Relaxed structures: Ba2TiSnO6

In Ba2TiSnO6, every Ba atom was replaced by Ca or Sr. Each began in the structure of Ba2TiSnO6, and the atoms and the lattice relaxed within its symmetry.

Sr2TiSnO6 (Pmm2), held on the lattice of Ba2TiSnO6, relaxed in PBEsol:
{"group": "Pmm2", "cell": {"a": 4.049, "b": 8.051, "c": 4.1}, "sites": [["O", "1a", 0, 0, 0.5482], ["O", "1b", 0, 0.5, 0.5672], ["O", "1c", 0.5, 0, 0.0573], ["O", "1d", 0.5, 0.5, 0.0509], ["O", "2g", 0, 0.2405, 0.0504], ["Sn", "1b", 0, 0.5, 0.0721], ["Sr", "2h", 0.5, 0.2406, 0.609], ["Ti", "1a", 0, 0, 0.1053]]}
